Tetragonal ThCuSbO from first principles

ThCuSbO was derived from ThCuPO (P4/nmm) by replacing P by Sb.

r2SCAN: meta-GGA DFT (VASP), gave the structure
PBEsol: plane-wave DFT (VASP), relaxed for itself
MACE-MPA-0: machine-learned potential, relaxed for itself
BEEF-vdW: plane-wave DFT (VASP), at the r2SCAN geometry

Computing times, on virtual CPUs of a shared AMD EPYC server
Method | k-points | One run
r2SCAN (VASP) | 9×9×4 | 4.4 min on 6 CPUs
PBEsol (VASP) | 9×9×4 | 4 min on 1 CPU
BEEF-vdW (VASP) | 9×9×4 | 5.8 min on 1 CPU
LAK (VASP) | 9×9×4 | 15 min on 2 CPUs
HSE06 (VASP) | 8×8×4 | 31 min on 16 CPUs
sX-LDA (VASP) | 5×5×3 | 32 min on 16 CPUs
MACE-MPA-0 | n/a | under 1 s on 1 CPU
One run is the wall time to compute the 8-atom cell from scratch, at fixed geometry with those k-points, plus any analysis of its bands, orbitals and charges, which differs between methods. HSE06 (VASP) takes its exact exchange from every second k-point along each axis.

Optical values are for the mean permittivity over polarisations, from direct transitions, broadened by 0.1 eV or more, and lack excitons, local fields and phonons. They have a k-mesh of their own (18×18×8), which can leave them a few per cent off. In tests on known crystals, the index and extinction at 193 nm were typically 0.1 off, and at times 0.6. BEEF-vdW is a GGA with nonlocal correlation for dispersion forces, fitted with surface chemistry in mind. The density of states is a broadened average over interpolated bands, and can be 20% or more from the value at the Fermi level itself.

{"space_group": "P4/nmm (No. 129, origin choice 1)", "abc_angstrom": [4.101, 4.101, 8.935], "angles": [90, 90, 90], "sites": [["O", "2b", 0, 0, 0.5], ["Sb", "2c", 0, 0.5, 0.1817], ["Cu", "2a", 0, 0, 0], ["Th", "2c", 0.5, 0, 0.3542]]}

Formation energy (eV/atom): r2SCAN gives −1.931, PBEsol gives −1.790, MACE-MPA-0 gives −1.781
Volume per atom (Å³): r2SCAN gives 18.79, PBEsol gives 18.14, MACE-MPA-0 gives 19.16
Reflectance at 589 nm (%): r2SCAN gives 45.4, PBEsol gives 48.6, BEEF-vdW gives 49.8
Refractive index at 589 nm: r2SCAN gives 4.26, PBEsol gives 4.34, BEEF-vdW gives 4.28
Extinction coefficient at 193 nm: r2SCAN gives 1.76, PBEsol gives 2.09, BEEF-vdW gives 1.96
Bulk modulus (GPa): MACE-MPA-0 gives 104
Density of states at E_F (states/eV per atom): r2SCAN gives 0.05, PBEsol gives 0.07, BEEF-vdW gives 0.07

It has no band gap in r2SCAN, and the states at the Fermi level are mainly Th f, Cu d and Sb p. It has none in HSE06 either.

At 0 K, MACE-MPA-0 finds no imaginary vibration in a supercell of 32 atoms.